Relaxed structures: InVO4

In InVO4, one In atom in 4 (site 1 of 2) was replaced by Cu, Sb or Au. All runs used one cell of 24 atoms, in which the atoms and the lattice relaxed.

Cu substituting for In (site 1 of 2) in InVO4 (C2/m), 1 in 4, spin-polarized, relaxed in HSE06:
24
Lattice="5.1301 -4.6195 -0.0111 5.1301 4.6195 -0.0111 -1.8217 0 6.7117" pbc="T T T"
Cu 5.13 -2.867 -0.011
In 5.13 2.903 -0.011
O 6.48 -1.527 0.171
O 1.397 0.014 0.231
O 6.457 1.28 0.158
V 7.244 -0.088 0.604
O 5.009 -3.114 1.992
O 5.06 3.222 2.084
O 7.501 -0.031 2.241
In 1.473 0.091 2.433
O 3.071 1.43 2.603
O 3.04 -1.339 2.664
V 4.219 -2.249 3.345
V 4.219 2.338 3.345
O 5.398 -1.339 4.025
O 5.368 1.43 4.086
In 6.965 0.091 4.256
O 0.938 -0.031 4.448
O 3.378 3.222 4.605
O 3.429 -3.114 4.698
V 1.194 -0.088 6.086
O 1.959 -1.527 6.519
O 7.041 0.014 6.459
O 1.981 1.28 6.531

Cu substituting for In (site 1 of 2) in InVO4 (C2/m), 1 in 4, spin-polarized, relaxed in PBEsol:
24
Lattice="5.1314 -4.6244 -0.0172 5.1314 4.6244 -0.0172 -1.83 0 6.7305" pbc="T T T"
Cu 5.131 -2.886 -0.017
In 5.131 2.914 -0.017
O 6.455 1.292 0.145
O 6.487 -1.537 0.169
O 1.39 0.018 0.225
V 7.254 -0.091 0.6
O 5.005 -3.133 1.995
O 5.067 3.237 2.078
O 7.52 -0.036 2.255
In 1.481 0.094 2.433
O 3.032 -1.345 2.641
O 3.068 1.442 2.584
V 4.216 -2.266 3.348
V 4.216 2.36 3.348
O 5.4 -1.345 4.055
O 5.365 1.442 4.112
In 6.952 0.094 4.263
O 0.913 -0.036 4.441
O 3.366 3.237 4.618
O 3.428 -3.133 4.701
V 1.179 -0.091 6.096
O 1.945 -1.537 6.528
O 7.042 0.018 6.471
O 1.978 1.292 6.551

Cu substituting for In (site 1 of 2) in InVO4 (C2/m), 1 in 4, spin-polarized, relaxed in r2SCAN:
24
Lattice="5.135 -4.6181 -0.0197 5.135 4.6181 -0.0197 -1.8345 0 6.731" pbc="T T T"
Cu 5.135 -2.882 -0.02
In 5.135 2.904 -0.02
O 6.465 1.29 0.15
O 6.496 -1.54 0.166
O 1.391 0.019 0.224
V 7.26 -0.091 0.6
O 5.009 -3.123 1.989
O 5.068 3.23 2.075
O 7.53 -0.034 2.252
In 1.478 0.094 2.433
O 3.03 -1.343 2.645
O 3.066 1.44 2.584
V 4.218 -2.259 3.346
V 4.218 2.355 3.346
O 5.405 -1.343 4.046
O 5.37 1.44 4.107
In 6.957 0.094 4.259
O 0.906 -0.034 4.439
O 3.367 3.23 4.617
O 3.426 -3.123 4.703
V 1.175 -0.091 6.091
O 1.94 -1.54 6.526
O 7.045 0.019 6.468
O 1.971 1.29 6.542

Cu substituting for In (site 1 of 2) in InVO4 (C2/m), 1 in 4, spin-polarized, relaxed in r2SCAN+D3(BJ):
24
Lattice="5.1239 -4.6016 -0.0233 5.1239 4.6016 -0.0233 -1.8354 0 6.7171" pbc="T T T"
Cu 5.124 -2.877 -0.023
In 5.124 2.894 -0.023
O 6.452 1.287 0.147
O 6.485 -1.541 0.16
O 1.384 0.023 0.219
V 7.247 -0.093 0.596
O 4.998 -3.112 1.978
O 5.06 3.219 2.066
O 7.521 -0.035 2.247
In 1.477 0.097 2.425
O 3.021 -1.34 2.632
O 3.061 1.438 2.566
V 4.206 -2.255 3.335
V 4.206 2.352 3.335
O 5.391 -1.34 4.038
O 5.352 1.438 4.104
In 6.936 0.097 4.245
O 0.892 -0.035 4.424
O 3.352 3.219 4.605
O 3.415 -3.112 4.693
V 1.165 -0.093 6.075
O 1.927 -1.541 6.51
O 7.028 0.023 6.451
O 1.961 1.287 6.524

Sb substituting for In (site 1 of 2) in InVO4 (C2/m), 1 in 4, relaxed in HSE06:
24
Lattice="5.1207 -4.8547 0.0607 5.1207 4.8547 0.0607 -1.7232 0 6.8374" pbc="T T T"
Sb 5.121 -2.833 0.061
In 5.121 3.004 0.061
O 1.481 -0.2 0.326
O 6.546 1.436 0.271
O 6.389 -1.36 0.383
V 7.274 0.03 0.751
O 5.063 3.312 2.221
O 5.138 -3.303 2.302
O 7.547 0.033 2.385
In 1.526 -0.037 2.544
O 3.139 -1.427 2.678
O 3.091 1.43 2.772
V 4.259 -2.352 3.479
V 4.259 2.355 3.479
O 5.427 1.43 4.187
O 5.38 -1.427 4.281
In 6.992 -0.037 4.415
O 0.972 0.033 4.574
O 3.38 -3.303 4.657
O 3.456 3.312 4.738
V 1.244 0.03 6.208
O 2.129 -1.36 6.576
O 7.037 -0.2 6.633
O 1.972 1.436 6.688

Sb substituting for In (site 1 of 2) in InVO4 (C2/m), 1 in 4, relaxed in PBEsol:
24
Lattice="5.1322 -4.8364 0.045 5.1322 4.8364 0.045 -1.7482 0 6.8489" pbc="T T T"
Sb 5.132 -2.878 0.045
In 5.132 3.003 0.045
O 6.563 1.457 0.239
O 6.426 -1.357 0.31
O 1.449 -0.15 0.311
V 7.293 0.034 0.724
O 5.072 3.312 2.203
O 5.141 -3.317 2.272
O 7.556 0.02 2.376
In 1.534 -0.043 2.542
O 3.131 -1.44 2.656
O 3.085 1.427 2.744
V 4.258 -2.371 3.469
V 4.258 2.361 3.469
O 5.431 1.427 4.194
O 5.386 -1.44 4.283
In 6.982 -0.043 4.397
O 0.96 0.02 4.563
O 3.375 -3.317 4.667
O 3.444 3.312 4.736
V 1.223 0.034 6.215
O 2.09 -1.357 6.629
O 7.067 -0.15 6.628
O 1.953 1.457 6.7

Sb substituting for In (site 1 of 2) in InVO4 (C2/m), 1 in 4, relaxed in r2SCAN:
24
Lattice="5.118 -4.8564 0.0598 5.118 4.8564 0.0598 -1.7236 0 6.8467" pbc="T T T"
Sb 5.118 -2.842 0.06
In 5.118 3.004 0.06
O 1.47 -0.199 0.318
O 6.553 1.456 0.269
O 6.382 -1.363 0.42
V 7.278 0.036 0.767
O 5.063 3.317 2.22
O 5.14 -3.319 2.292
O 7.572 0.053 2.411
In 1.532 -0.043 2.538
O 3.134 -1.441 2.658
O 3.081 1.429 2.758
V 4.256 -2.372 3.483
V 4.256 2.359 3.483
O 5.431 1.429 4.209
O 5.379 -1.441 4.308
In 6.98 -0.043 4.429
O 0.94 0.053 4.556
O 3.372 -3.319 4.675
O 3.449 3.317 4.747
V 1.234 0.036 6.199
O 2.131 -1.363 6.547
O 7.043 -0.199 6.648
O 1.96 1.456 6.698

Sb substituting for In (site 1 of 2) in InVO4 (C2/m), 1 in 4, relaxed in r2SCAN+D3(BJ):
24
Lattice="5.1021 -4.8439 0.061 5.1021 4.8439 0.061 -1.7164 0 6.8298" pbc="T T T"
Sb 5.102 -2.84 0.061
In 5.102 2.995 0.061
O 1.462 -0.198 0.314
O 6.537 1.458 0.27
O 6.359 -1.359 0.436
V 7.258 0.038 0.773
O 5.051 3.309 2.216
O 5.129 -3.314 2.285
O 7.559 0.062 2.414
In 1.532 -0.046 2.528
O 3.128 -1.441 2.643
O 3.073 1.424 2.745
V 4.244 -2.372 3.476
V 4.244 2.353 3.476
O 5.415 1.424 4.207
O 5.36 -1.441 4.309
In 6.955 -0.046 4.423
O 0.929 0.062 4.538
O 3.359 -3.314 4.666
O 3.437 3.309 4.736
V 1.23 0.038 6.179
O 2.129 -1.359 6.515
O 7.026 -0.198 6.638
O 1.951 1.458 6.682

Au substituting for In (site 1 of 2) in InVO4 (C2/m), 1 in 4, spin-polarized, relaxed in HSE06:
24
Lattice="5.1287 -4.7185 0.0126 5.1287 4.7185 0.0126 -1.7895 0 6.8204" pbc="T T T"
Au 5.129 -2.993 0.013
In 5.129 2.939 0.013
O 6.492 -1.4 0.206
O 6.511 1.386 0.203
O 1.387 -0.026 0.279
V 7.263 -0.011 0.664
O 5.074 -3.23 2.175
O 5.055 3.253 2.152
O 7.505 -0.005 2.308
In 1.501 0.008 2.524
O 3.082 -1.39 2.683
O 3.073 1.424 2.702
V 4.234 -2.303 3.423
V 4.234 2.34 3.423
O 5.395 1.424 4.144
O 5.386 -1.39 4.163
In 6.967 0.008 4.322
O 0.963 -0.005 4.538
O 3.393 -3.23 4.671
O 3.412 3.253 4.693
V 1.205 -0.011 6.182
O 1.976 -1.4 6.639
O 7.081 -0.026 6.566
O 1.956 1.386 6.643

Au substituting for In (site 1 of 2) in InVO4 (C2/m), 1 in 4, spin-polarized, relaxed in PBEsol:
24
Lattice="5.131 -4.7224 0.0032 5.131 4.7224 0.0032 -1.8029 0 6.8302" pbc="T T T"
Au 5.131 -2.998 0.003
In 5.131 2.945 0.003
O 6.499 -1.417 0.186
O 6.518 1.397 0.18
O 1.381 -0.027 0.273
V 7.273 -0.013 0.652
O 5.057 3.268 2.139
O 5.075 -3.241 2.16
O 7.521 -0.005 2.311
In 1.506 0.008 2.517
O 3.075 -1.396 2.656
O 3.064 1.432 2.68
V 4.229 -2.318 3.418
V 4.229 2.358 3.418
O 5.384 -1.396 4.181
O 5.395 1.432 4.156
In 6.953 0.008 4.319
O 0.938 -0.005 4.526
O 3.383 -3.241 4.676
O 3.402 3.268 4.698
V 1.186 -0.013 6.185
O 7.078 -0.027 6.563
O 1.96 -1.417 6.651
O 1.941 1.397 6.656

Au substituting for In (site 1 of 2) in InVO4 (C2/m), 1 in 4, spin-polarized, relaxed in r2SCAN:
24
Lattice="5.1313 -4.7285 0.0077 5.1313 4.7285 0.0077 -1.7971 0 6.8345" pbc="T T T"
Au 5.131 -3.001 0.008
In 5.131 2.947 0.008
O 6.499 -1.41 0.206
O 6.523 1.404 0.198
O 1.387 -0.035 0.276
V 7.273 -0.008 0.667
O 5.058 3.268 2.147
O 5.081 -3.247 2.173
O 7.529 0 2.323
In 1.509 0.005 2.519
O 3.077 -1.4 2.662
O 3.065 1.433 2.688
V 4.233 -2.319 3.425
V 4.233 2.356 3.425
O 5.388 -1.4 4.188
O 5.401 1.433 4.162
In 6.956 0.005 4.331
O 0.936 0 4.527
O 3.385 -3.247 4.677
O 3.407 3.268 4.703
V 1.192 -0.008 6.183
O 1.967 -1.41 6.644
O 7.079 -0.035 6.574
O 1.943 1.404 6.652

Au substituting for In (site 1 of 2) in InVO4 (C2/m), 1 in 4, spin-polarized, relaxed in r2SCAN+D3(BJ):
24
Lattice="5.119 -4.7163 0.0059 5.119 4.7163 0.0059 -1.7951 0 6.8181" pbc="T T T"
Au 5.119 -2.995 0.006
In 5.119 2.939 0.006
O 6.484 -1.41 0.205
O 6.51 1.403 0.196
O 1.382 -0.035 0.273
V 7.258 -0.009 0.665
O 5.048 3.261 2.138
O 5.071 -3.239 2.165
O 7.518 0 2.32
In 1.508 0.005 2.51
O 3.07 -1.398 2.646
O 3.057 1.431 2.673
V 4.221 -2.316 3.415
V 4.221 2.353 3.415
O 5.372 -1.398 4.184
O 5.386 1.431 4.157
In 6.935 0.005 4.32
O 0.925 0 4.51
O 3.372 -3.239 4.665
O 3.395 3.261 4.692
V 1.185 -0.009 6.165
O 1.959 -1.41 6.625
O 7.061 -0.035 6.557
O 1.933 1.403 6.634
